Relaxed structures: BaRuO3

In BaRuO3, one Ba atom in 6 (site 1 of 2) was replaced by Sr or La. All runs used one cell of 30 atoms, in which the atoms and the lattice relaxed.

BaRuO3 (P63/mmc), relaxed in HISS:
{"group": "P6_3/mmc", "cell": {"a": 5.689, "c": 13.766}, "sites": [["Ba", "2b", 0, 0, 0.25], ["Ba", "4f", "1/3", "2/3", 0.0934], ["O", "6h", 0.0158, 0.5079, 0.75], ["O", "12k", 0.1617, 0.3235, 0.5776], ["Ru", "2a", 0, 0, 0], ["Ru", "4f", "1/3", "2/3", 0.6631]]}

Sr substituting for Ba (site 1 of 2) in BaRuO3 (P63/mmc), 1 in 6, relaxed in r2SCAN:
{"group": "P-6m2", "cell": {"a": 5.698, "c": 13.937}, "sites": [["Ba", "1b", 0, 0, 0.5], ["Ba", "2h", "1/3", "2/3", 0.1588], ["Ba", "2i", "2/3", "1/3", 0.3386], ["O", "3j", 0.5088, 0.0176, 0], ["O", "3k", 0.0199, 0.5099, 0.5], ["O", "6n", 0.165, 0.33, 0.3297], ["O", "6n", 0.3257, 0.1628, 0.1656], ["Ru", "2g", 0, 0, 0.2485], ["Ru", "2h", "1/3", "2/3", 0.4098], ["Ru", "2i", "2/3", "1/3", 0.0889], ["Sr", "1a", 0, 0, 0]]}

Sr substituting for Ba (site 1 of 2) in BaRuO3 (P63/mmc), 1 in 6, relaxed in PBEsol:
{"group": "P-6m2", "cell": {"a": 5.648, "c": 13.873}, "sites": [["Ba", "1b", 0, 0, 0.5], ["Ba", "2h", "1/3", "2/3", 0.1588], ["Ba", "2i", "2/3", "1/3", 0.3387], ["O", "3j", 0.5083, 0.0165, 0], ["O", "3k", 0.0188, 0.5094, 0.5], ["O", "6n", 0.1648, 0.3297, 0.3297], ["O", "6n", 0.3251, 0.1626, 0.1656], ["Ru", "2g", 0, 0, 0.2486], ["Ru", "2h", "1/3", "2/3", 0.4093], ["Ru", "2i", "2/3", "1/3", 0.0896], ["Sr", "1a", 0, 0, 0]]}

Sr substituting for Ba (site 1 of 2) in BaRuO3 (P63/mmc), 1 in 6, relaxed in HSE06:
{"group": "P-6m2", "cell": {"a": 5.684, "c": 13.788}, "sites": [["Ba", "1b", 0, 0, 0.5], ["Ba", "2h", "1/3", "2/3", 0.1578], ["Ba", "2i", "2/3", "1/3", 0.3402], ["O", "3j", 0.508, 0.0159, 0], ["O", "3k", 0.0169, 0.5084, 0.5], ["O", "6n", 0.1642, 0.3285, 0.3278], ["O", "6n", 0.324, 0.162, 0.1676], ["Ru", "2g", 0, 0, 0.2486], ["Ru", "2h", "1/3", "2/3", 0.4119], ["Ru", "2i", "2/3", "1/3", 0.0873], ["Sr", "1a", 0, 0, 0]]}

Sr substituting for Ba (site 1 of 2) in BaRuO3 (P63/mmc), 1 in 6, relaxed in HISS:
{"group": "P-6m2", "cell": {"a": 5.674, "c": 13.71}, "sites": [["Ba", "1b", 0, 0, 0.5], ["Ba", "2h", "1/3", "2/3", 0.1549], ["Ba", "2i", "2/3", "1/3", 0.3432], ["O", "3j", 0.5071, 0.0142, 0], ["O", "3k", 0.0149, 0.5074, 0.5], ["O", "6n", 0.1619, 0.3238, 0.3265], ["O", "6n", 0.3196, 0.1598, 0.1689], ["Ru", "2g", 0, 0, 0.2483], ["Ru", "2h", "1/3", "2/3", 0.4126], ["Ru", "2i", "2/3", "1/3", 0.0866], ["Sr", "1a", 0, 0, 0]]}

La substituting for Ba (site 1 of 2) in BaRuO3 (P63/mmc), 1 in 6, relaxed in r2SCAN:
30
Lattice="5.68 0 -0.0375 -2.84 4.9619 0.0188 -0.0911 0 13.9246" pbc="T T T"
Ru 0.008 0.016 0.032
O 1.442 0.91 1.05
O 4.36 0.897 1.182
Ba -0.005 3.33 1.264
O 2.88 3.538 1.465
Ru 2.836 1.636 2.247
O 1.345 2.25 3.43
O 2.802 0.018 3.474
La -0.038 0.088 3.493
O 4.259 2.25 3.517
Ru 2.768 1.636 4.7
O 2.725 3.538 5.483
Ba -0.071 3.33 5.721
O 1.244 0.897 5.766
O 4.162 0.91 5.897
Ru 5.596 0.016 6.915
O -1.484 4.088 7.993
O 1.389 4.074 8.045
O -0.036 1.581 8.187
Ba 2.764 1.64 8.233
Ru -0.071 3.313 9.187
Ba 5.597 0.003 10.417
O -1.435 2.58 10.44
O 1.269 2.58 10.469
O -0.083 4.876 10.455
Ru -0.095 3.313 11.722
Ba 2.749 1.64 12.639
O -0.131 1.581 12.723
O -1.556 4.074 12.864
O 1.317 4.088 12.917

La substituting for Ba (site 1 of 2) in BaRuO3 (P63/mmc), 1 in 6, relaxed in PBEsol:
30
Lattice="5.6282 0 -0.0595 -2.8141 4.9156 0.0297 -0.1444 -0.0001 13.8735" pbc="T T T"
Ru 0.017 0.013 0.035
O 1.468 0.931 0.976
O 4.365 0.908 1.187
Ba -0.001 3.308 1.265
O 2.888 3.527 1.476
Ru 2.816 1.623 2.212
O 2.763 0.02 3.45
O 1.316 2.221 3.381
La -0.051 0.094 3.48
O 4.21 2.221 3.519
Ru 2.71 1.623 4.688
O 2.638 3.527 5.424
O 1.161 0.907 5.712
Ba -0.101 3.308 5.694
O 4.058 0.931 5.924
Ru 5.509 0.013 6.865
O -1.486 4.031 7.929
O 1.366 4.011 8.017
O -0.034 1.534 8.196
Ba 2.705 1.618 8.215
Ru -0.103 3.283 9.141
O -1.47 2.565 10.391
O 1.223 2.565 10.442
O -0.123 4.833 10.417
Ba 2.691 4.915 10.387
Ru -0.144 3.283 11.692
O -0.212 1.534 12.637
Ba 2.677 1.618 12.559
O -1.612 4.011 12.816
O 1.239 4.031 12.904
